Relaxed structures: SiO2

In SiO2, a fraction x of the Si atoms was replaced by Sn. Every composition used one cell of 9 atoms with 3 of these sites, and the atoms and the lattice relaxed.

SnO2 (P3221), relaxed in LDA (VASP):
{"group": "P3_221", "cell": {"a": 5.013, "c": 6.065}, "sites": [["O", "6c", 0.0096, 0.6523, 0.5922], ["Sn", "3a", 0, 0.4118, "1/3"]]}
